Relaxed structures: Cu5AsSe6

One point defect at a time was put into Cu5AsSe6: Se vacancy (site 1 of 2); Se vacancy (site 2 of 2). The perfect cell has 36 atoms. Its lattice was held, and the atoms relaxed.

Cu5AsSe6 (C2/m), relaxed in r2SCAN:
{"group": "C2/m", "cell": {"a": 6.403, "b": 10.941, "c": 6.389, "beta": 110.19}, "sites": [["As", "2d", 0, 0.5, 0.5], ["Cu", "2a", 0, 0, 0], ["Cu", "4g", 0, 0.3427, 0], ["Cu", "4h", 0, 0.1706, 0.5], ["Se", "4i", 0.2233, 0, 0.7325], ["Se", "8j", 0.2311, 0.3297, 0.7673]]}

Cu5AsSe6 (C2/m), relaxed in PBEsol:
{"group": "C2/m", "cell": {"a": 6.273, "b": 10.852, "c": 6.291, "beta": 109.84}, "sites": [["As", "2d", 0, 0.5, 0.5], ["Cu", "2a", 0, 0, 0], ["Cu", "4g", 0, 0.3438, 0], ["Cu", "4h", 0, 0.1701, 0.5], ["Se", "4i", 0.2273, 0, 0.7398], ["Se", "8j", 0.2431, 0.328, 0.7652]]}

A neutral Se vacancy (site 1 of 2) in Cu5AsSe6 (C2/m), 36-atom cell, relaxed in r2SCAN:
35
Lattice="-0.9165 -5.4704 -6.0088 -0.9165 5.4704 -6.0088 8.6866 0 -5.8821" pbc="T T T"
Se 4.692 0 -16.379
Se 3.733 -1.822 -13.4
Se 3.733 1.822 -13.4
Se 6.672 -3.533 -13.208
Se 6.672 3.533 -13.208
Cu 1.427 -1.703 -12.075
Cu 4.731 0 -12.077
Cu 1.427 1.703 -12.075
Se 5.729 -1.692 -10.619
Se 5.729 1.692 -10.619
Se 2.532 -3.576 -10.496
Se 2.14 0 -10.513
Se 2.532 3.576 -10.496
Se -0.983 -1.79 -10.24
Se -0.983 1.79 -10.24
Cu 0.218 -3.596 -9.005
As 0.174 0 -9.014
As 6.621 0 -8.977
Cu 0.218 3.596 -9.005
Cu 6.564 -3.615 -8.86
Cu 3.452 -1.892 -8.948
Cu 3.452 1.892 -8.948
Cu 6.564 3.615 -8.86
Se 4.313 0 -7.657
Se 1.257 -2.008 -7.238
Se 1.257 2.008 -7.238
Cu -0.867 -1.764 -6.02
Cu 2.309 0 -6.024
Cu -0.867 1.764 -6.02
Cu 5.473 -1.711 -5.929
Cu 5.473 1.711 -5.929
Se 0.189 0 -4.584
As 4.324 0 -2.988
Se 1.963 0 -1.605
Cu 0.001 0 -0.031

A neutral Se vacancy (site 1 of 2) in Cu5AsSe6 (C2/m), 36-atom cell, relaxed in PBEsol:
35
Lattice="-0.9102 -5.4259 -5.9324 -0.9102 5.4259 -5.9324 8.4988 0 -5.7879" pbc="T T T"
Se 4.651 0 -16.152
Se 3.583 -1.825 -13.204
Se 3.583 1.825 -13.204
Se 6.568 -3.472 -13.103
Se 6.568 3.472 -13.103
Cu 4.561 0 -11.903
Cu 1.327 -1.666 -11.84
Cu 1.327 1.666 -11.84
Se 5.503 -1.71 -10.475
Se 5.503 1.71 -10.475
Se 2.4 -3.544 -10.361
Se 2.4 3.544 -10.361
Se -0.935 -1.804 -10.203
Se 2.109 0 -10.239
Se -0.935 1.804 -10.203
Cu 0.212 -3.57 -8.906
Cu 0.212 3.57 -8.906
Cu 6.425 -3.59 -8.75
Cu 3.378 -1.849 -8.838
As 0.077 0 -8.777
As 6.498 0 -8.84
Cu 3.378 1.849 -8.838
Cu 6.425 3.59 -8.75
Se 4.261 0 -7.45
Se 1.255 -1.962 -7.173
Se 1.255 1.962 -7.173
Cu -0.889 -1.704 -5.981
Cu -0.889 1.704 -5.981
Cu 2.279 0 -5.911
Cu 5.371 -1.682 -5.84
Cu 5.371 1.682 -5.84
Se 0.163 0 -4.563
As 4.226 0 -2.908
Se 1.95 0 -1.553
Cu 0.005 0 -0.013

A neutral Se vacancy (site 2 of 2) in Cu5AsSe6 (C2/m), 36-atom cell, relaxed in r2SCAN:
35
Lattice="-0.9165 -5.4704 -6.0088 -0.9165 5.4704 -6.0088 8.6866 0 -5.8821" pbc="T T T"
Se 4.923 -0.138 -16.25
As 2.561 0.066 -14.883
Se 6.878 3.48 -13.656
Se 3.377 -1.738 -13.364
Se 6.65 0.175 -13.413
Cu 7.679 5.335 -11.957
Cu 1.353 -1.674 -11.94
Cu 4.647 -0.028 -11.882
Cu 1.51 1.689 -11.925
Cu 7.724 1.701 -11.838
Cu 4.511 3.753 -11.698
Se 2.49 -3.468 -10.63
Se 5.861 -1.996 -10.617
Se 5.415 1.933 -10.441
Se 2.622 0.004 -10.282
Cu 6.584 -3.652 -8.953
As 0.275 0.11 -9.022
Cu 3.45 1.945 -8.955
Cu 3.414 -1.833 -8.911
Cu 6.779 3.521 -8.871
As 6.655 -0.096 -8.843
Se 0.952 -1.773 -7.601
Se 1.403 1.775 -7.554
Se 4.361 -3.557 -7.514
Se 1.158 -5.259 -7.272
Se 4.508 -0.2 -7.27
Se 7.482 1.774 -7.243
Cu -0.91 -1.71 -6.09
Cu 2.289 0.05 -5.953
Cu 5.447 1.742 -5.914
Se 0.107 3.508 -4.748
Se 2.887 -1.903 -4.583
Se 0.196 0.054 -4.443
Cu 1.133 -1.834 -3.001
Cu 1.156 1.836 -3.038

A neutral Se vacancy (site 2 of 2) in Cu5AsSe6 (C2/m), 36-atom cell, relaxed in PBEsol:
35
Lattice="-0.9102 -5.4259 -5.9324 -0.9102 5.4259 -5.9324 8.4988 0 -5.7879" pbc="T T T"
Se 4.664 0.035 -16.196
As 2.426 0.049 -14.669
Se 6.665 3.477 -13.389
Se 6.407 0.061 -13.344
Se 6.596 -3.596 -13.046
Cu 1.303 -1.712 -11.817
Cu 4.461 0.008 -11.76
Cu 7.509 5.305 -11.778
Cu 7.584 1.647 -11.703
Cu 1.403 1.715 -11.746
Se 2.345 -3.546 -10.396
Se 5.636 -1.867 -10.405
Se 5.499 1.951 -10.39
Se 2.096 3.467 -10.331
Se 2.508 -0.037 -10.211
As 0.168 0.061 -8.943
Cu 6.416 -3.587 -8.827
Cu 3.354 -1.858 -8.822
As 6.504 -0.028 -8.765
Cu 3.377 1.825 -8.826
Cu 0.225 3.589 -8.841
Cu 6.49 3.565 -8.748
Se 1.026 -1.717 -7.4
Se 4.308 -3.536 -7.317
Se 4.301 -0.112 -7.297
Se 1.142 1.857 -7.293
Se 4.294 3.526 -7.259
Se 1.147 -5.223 -7.184
Cu -0.9 -1.679 -5.957
Cu 2.265 -0.004 -5.876
Cu 5.396 -1.689 -5.785
Cu 5.343 1.717 -5.834
Se 0.1 3.566 -4.563
Se 0.223 -0.059 -4.386
Cu 1.101 1.817 -2.95
